Relaxed structures: MgNi4Al8

One point defect at a time was put into MgNi4Al8: Ni-on-Al antisite (14-fold site); Ni-on-Al antisite (10-fold site); Mg-on-Ni antisite. The perfect cell has 26 atoms. Its lattice was held, and the atoms relaxed.

MgNi4Al8 (C2/m), relaxed in r2SCAN:
{"group": "C2/m", "cell": {"a": 9.833, "b": 8.445, "c": 5.036, "beta": 120.81}, "sites": [["Al", "4g", 0, 0.3399, 0], ["Al", "4h", 0, 0.2222, 0.5], ["Al", "4i", 0.1599, 0.5, 0.6595], ["Al", "4i", 0.2221, 0, 0.722], ["Mg", "2a", 0, 0, 0], ["Ni", "4e", 0.25, 0.25, 0], ["Ni", "4f", 0.25, 0.25, 0.5]]}

MgNi4Al8 (C2/m), relaxed in PBEsol:
{"group": "C2/m", "cell": {"a": 9.833, "b": 8.441, "c": 5.044, "beta": 120.86}, "sites": [["Al", "4g", 0, 0.3392, 0], ["Al", "4h", 0, 0.2221, 0.5], ["Al", "4i", 0.1607, 0.5, 0.6611], ["Al", "4i", 0.222, 0, 0.7221], ["Mg", "2a", 0, 0, 0], ["Ni", "4e", 0.25, 0.25, 0], ["Ni", "4f", 0.25, 0.25, 0.5]]}

A neutral Ni-on-Al antisite (14-fold site) in MgNi4Al8 (C2/m), 26-atom cell, relaxed in r2SCAN:
26
Lattice="4.2226 4.2226 -2.5179 -4.2226 4.2226 2.5179 4.2226 -4.2226 7.5538" pbc="T T T"
Al 4.173 2.29 -0.001
Al -0.036 2.872 0.03
Al 2.351 4.223 -0.001
Al -0.036 5.573 0.03
Ni 2.076 2.151 1.26
Ni 2.076 6.295 1.26
Al 1.894 0 2.407
Al 4.203 1.351 2.49
Al -0.049 1.933 2.517
Mg -3.936 4.223 2.526
Ni -1.171 4.223 2.514
Al 1.31 4.223 2.517
Mg 4.213 4.223 2.503
Ni 2.099 -2.096 3.774
Ni 2.099 2.096 3.774
Ni 6.308 2.13 3.771
Al 2.856 0 5.035
Al 5.612 0 5.034
Al 4.21 2.328 5.036
Al -0.02 2.871 5.008
Al 2.338 4.223 5.038
Ni 6.279 -2.073 6.305
Ni 2.085 2.092 6.289
Ni 6.279 2.073 6.305
Al -0.012 1.894 7.554
Al 1.913 0 7.671

A neutral Ni-on-Al antisite (14-fold site) in MgNi4Al8 (C2/m), 26-atom cell, relaxed in PBEsol:
26
Lattice="4.2204 4.2204 -2.522 -4.2204 4.2204 2.522 4.2204 -4.2204 7.5661" pbc="T T T"
Al 4.166 2.277 -0.001
Al -0.036 2.865 0.027
Al 2.354 4.22 -0.001
Al -0.036 5.576 0.027
Ni 2.071 2.149 1.263
Ni 2.071 6.292 1.263
Al 1.889 0 2.408
Al 4.198 1.354 2.494
Al -0.054 1.943 2.521
Mg -3.916 4.22 2.529
Ni -1.178 4.22 2.529
Al 1.318 4.22 2.521
Mg 4.216 4.22 2.506
Ni 2.095 -2.093 3.781
Ni 2.095 2.093 3.781
Ni 6.303 2.132 3.776
Al 2.85 0 5.041
Al 5.626 0 5.042
Al 4.208 2.328 5.042
Al -0.023 2.866 5.016
Al 2.336 4.22 5.046
Ni 6.273 -2.076 6.316
Ni 2.083 2.089 6.298
Ni 6.273 2.076 6.316
Al -0.013 1.893 7.565
Al 1.917 0 7.689

A neutral Ni-on-Al antisite (10-fold site) in MgNi4Al8 (C2/m), 26-atom cell, relaxed in r2SCAN:
26
Lattice="4.2226 4.2226 -2.5179 -4.2226 4.2226 2.5179 4.2226 -4.2226 7.5538" pbc="T T T"
Al 4.11 2.495 0.007
Al 0.102 2.883 0.022
Ni 2.276 4.223 0.022
Al 0.102 5.562 0.022
Ni 2.059 2.023 1.266
Ni 6.313 2.124 1.255
Al 1.366 4.223 2.367
Al 1.921 0 2.531
Al 4.228 1.36 2.483
Al -0.112 1.727 2.525
Mg -4.183 4.223 2.53
Al -1.311 4.223 2.524
Mg 4.197 4.223 2.49
Ni 2.09 2.098 3.773
Ni -2.163 2.2 3.784
Al 2.889 0 5.037
Al 4.224 2.336 5.016
Al 0.006 2.862 5.001
Al 2.309 4.223 5.033
Al 5.651 0 5.214
Ni 2.134 -2.112 6.299
Ni 2.134 2.112 6.299
Al 1.911 0 7.545
Al 0.001 1.887 7.534
Ni 2.096 -2.032 8.812
Ni 2.096 2.032 8.812

A neutral Ni-on-Al antisite (10-fold site) in MgNi4Al8 (C2/m), 26-atom cell, relaxed in PBEsol:
26
Lattice="4.2204 4.2204 -2.522 -4.2204 4.2204 2.522 4.2204 -4.2204 7.5661" pbc="T T T"
Al 4.1 2.512 0.008
Al 0.1 2.874 0.024
Ni 2.258 4.22 0.026
Al 0.1 5.567 0.024
Ni 2.053 2.018 1.268
Ni 6.307 2.124 1.257
Al 1.372 4.22 2.37
Al 1.927 0 2.537
Al 4.227 1.367 2.484
Al -0.12 1.709 2.53
Mg -4.168 4.22 2.525
Al -1.308 4.22 2.528
Mg 4.197 4.22 2.499
Ni 2.087 2.096 3.779
Ni -2.167 2.203 3.79
Al 2.884 0 5.046
Al 4.223 2.333 5.021
Al 0.007 2.853 5.006
Al 2.309 4.22 5.04
Al 5.663 0 5.225
Ni 2.137 -2.112 6.31
Ni 2.137 2.112 6.31
Al 0.002 1.888 7.543
Al 1.909 0 7.555
Ni 2.094 -2.028 8.827
Ni 2.094 2.028 8.827

A neutral Mg-on-Ni antisite in MgNi4Al8 (C2/m), 26-atom cell, relaxed in r2SCAN:
26
Lattice="4.2226 4.2226 -2.5179 -4.2226 4.2226 2.5179 4.2226 -4.2226 7.5538" pbc="T T T"
Ni 2.1 2.119 -1.234
Al 4.277 2.412 -0.084
Al 2.273 4.291 -0.079
Mg 2.111 2.111 1.259
Ni 6.328 2.115 1.287
Al -1.319 4.136 2.426
Mg 4.223 4.174 2.545
Al 1.95 -0.069 2.597
Al 4.328 1.29 2.573
Al -0.054 1.811 2.602
Al 1.319 4.309 2.61
Ni -2.111 2.111 3.777
Ni 2.123 2.104 3.752
Al 5.575 -0.008 4.985
Al 4.223 2.326 5.038
Al 0.043 2.835 5.043
Al 2.423 4.204 5.039
Al 2.871 0.008 5.087
Ni 2.111 -2.111 6.295
Ni 2.111 2.111 6.295
Mg 4.222 -4.174 7.527
Al 4.117 -1.29 7.499
Al 4.179 1.388 7.547
Al 1.8 0.018 7.551
Al -0.001 1.897 7.552
Ni 2.118 -2.115 8.785

A neutral Mg-on-Ni antisite in MgNi4Al8 (C2/m), 26-atom cell, relaxed in PBEsol:
26
Lattice="4.2204 4.2204 -2.522 -4.2204 4.2204 2.522 4.2204 -4.2204 7.5661" pbc="T T T"
Ni 2.098 2.118 -1.237
Al 4.274 2.418 -0.085
Al 2.266 4.289 -0.079
Mg 2.11 2.11 1.261
Ni 6.325 2.114 1.289
Al -1.322 4.132 2.432
Mg 4.219 4.167 2.546
Al 1.955 -0.069 2.601
Al 4.328 1.292 2.573
Al -0.053 1.802 2.607
Al 1.322 4.309 2.612
Ni -2.11 2.11 3.783
Ni 2.122 2.103 3.759
Al 5.579 -0.008 4.991
Al 4.221 2.321 5.045
Al 2.428 4.202 5.046
Al 2.861 0.008 5.098
Al 0.045 2.824 5.05
Ni 2.11 -2.11 6.305
Ni 2.11 2.11 6.305
Mg 4.222 -4.167 7.542
Al 4.112 -1.292 7.515
Al 1.792 0.018 7.565
Al 4.175 1.397 7.56
Al -0.001 1.899 7.565
Ni 2.116 -2.114 8.799
